Relaxed structures: CaSiO3

In CaSiO3, one Ca atom in 8 was replaced by Hf or Ta. All runs used one cell of 40 atoms, in which the atoms and the lattice relaxed.

Hf substituting for Ca in CaSiO3 (Pm-3m), 1 in 8, spin-polarized, relaxed in r2SCAN (our DFT code) (doubtful: the cell's symmetry or starting geometry may have kept it from a lower structure):
{"group": "Pm-3m", "cell": {"a": 7.15}, "sites": [["Ca", "1b", 0.5, 0.5, 0.5], ["Ca", "3c", 0, 0.5, 0.5], ["Ca", "3d", 0, 0, 0.5], ["Hf", "1a", 0, 0, 0], ["O", "12i", 0, 0.2499, 0.2499], ["O", "12j", 0.2504, 0.2504, 0.5], ["Si", "8g", 0.2509, 0.2509, 0.2509]]}

Hf substituting for Ca in CaSiO3 (Pm-3m), 1 in 8, spin-polarized, relaxed in PBEsol (our DFT code) (doubtful: the cell's symmetry or starting geometry may have kept it from a lower structure):
{"group": "Pm-3m", "cell": {"a": 7.169}, "sites": [["Ca", "1b", 0.5, 0.5, 0.5], ["Ca", "3c", 0, 0.5, 0.5], ["Ca", "3d", 0, 0, 0.5], ["Hf", "1a", 0, 0, 0], ["O", "12i", 0, 0.2465, 0.2465], ["O", "12j", 0.2495, 0.2495, 0.5], ["Si", "8g", 0.2509, 0.2509, 0.2509]]}

Hf substituting for Ca in CaSiO3 (Pm-3m), 1 in 8, spin-polarized, relaxed in N12 (VASP) (doubtful: the cell's symmetry or starting geometry may have kept it from a lower structure):
{"group": "Pm-3m", "cell": {"a": 7.1}, "sites": [["Ca", "1b", 0.5, 0.5, 0.5], ["Ca", "3c", 0, 0.5, 0.5], ["Ca", "3d", 0, 0, 0.5], ["Hf", "1a", 0, 0, 0], ["O", "12i", 0, 0.2475, 0.2475], ["O", "12j", 0.2499, 0.2499, 0.5], ["Si", "8g", 0.2509, 0.2509, 0.2509]]}

Hf substituting for Ca in CaSiO3 (Pm-3m), 1 in 8, spin-polarized, relaxed in r2SCAN+D3(BJ) (our DFT code) (doubtful: the cell's symmetry or starting geometry may have kept it from a lower structure):
{"group": "Pm-3m", "cell": {"a": 7.127}, "sites": [["Ca", "1b", 0.5, 0.5, 0.5], ["Ca", "3c", 0, 0.5, 0.5], ["Ca", "3d", 0, 0, 0.5], ["Hf", "1a", 0, 0, 0], ["O", "12i", 0, 0.2499, 0.2499], ["O", "12j", 0.2504, 0.2504, 0.5], ["Si", "8g", 0.2509, 0.2509, 0.2509]]}

Ta substituting for Ca in CaSiO3 (Pm-3m), 1 in 8, spin-polarized, relaxed in r2SCAN (our DFT code) (doubtful: the cell's symmetry or starting geometry may have kept it from a lower structure):
{"group": "Pm-3m", "cell": {"a": 7.153}, "sites": [["Ca", "1b", 0.5, 0.5, 0.5], ["Ca", "3c", 0, 0.5, 0.5], ["Ca", "3d", 0, 0, 0.5], ["O", "12i", 0, 0.2507, 0.2507], ["O", "12j", 0.2503, 0.2503, 0.5], ["Si", "8g", 0.2508, 0.2508, 0.2508], ["Ta", "1a", 0, 0, 0]]}

Ta substituting for Ca in CaSiO3 (Pm-3m), 1 in 8, spin-polarized, relaxed in PBEsol (our DFT code) (doubtful: the cell's symmetry or starting geometry may have kept it from a lower structure):
{"group": "Pm-3m", "cell": {"a": 7.158}, "sites": [["Ca", "1b", 0.5, 0.5, 0.5], ["Ca", "3c", 0, 0.5, 0.5], ["Ca", "3d", 0, 0, 0.5], ["O", "12i", 0, 0.2493, 0.2493], ["O", "12j", 0.25, 0.25, 0.5], ["Si", "8g", 0.2507, 0.2507, 0.2507], ["Ta", "1a", 0, 0, 0]]}

Ta substituting for Ca in CaSiO3 (Pm-3m), 1 in 8, spin-polarized, relaxed in N12 (VASP) (doubtful):
{"group": "Pm-3m", "cell": {"a": 7.095}, "sites": [["Ca", "1b", 0.5, 0.5, 0.5], ["Ca", "3c", 0, 0.5, 0.5], ["Ca", "3d", 0, 0, 0.5], ["O", "12i", 0, 0.2493, 0.2493], ["O", "12j", 0.2503, 0.2503, 0.5], ["Si", "8g", 0.2508, 0.2508, 0.2508], ["Ta", "1a", 0, 0, 0]]}

Ta substituting for Ca in CaSiO3 (Pm-3m), 1 in 8, spin-polarized, relaxed in r2SCAN+D3(BJ) (our DFT code) (doubtful: the cell's symmetry or starting geometry may have kept it from a lower structure):
{"group": "Pm-3m", "cell": {"a": 7.13}, "sites": [["Ca", "1b", 0.5, 0.5, 0.5], ["Ca", "3c", 0, 0.5, 0.5], ["Ca", "3d", 0, 0, 0.5], ["O", "12i", 0, 0.2507, 0.2507], ["O", "12j", 0.2503, 0.2503, 0.5], ["Si", "8g", 0.2508, 0.2508, 0.2508], ["Ta", "1a", 0, 0, 0]]}
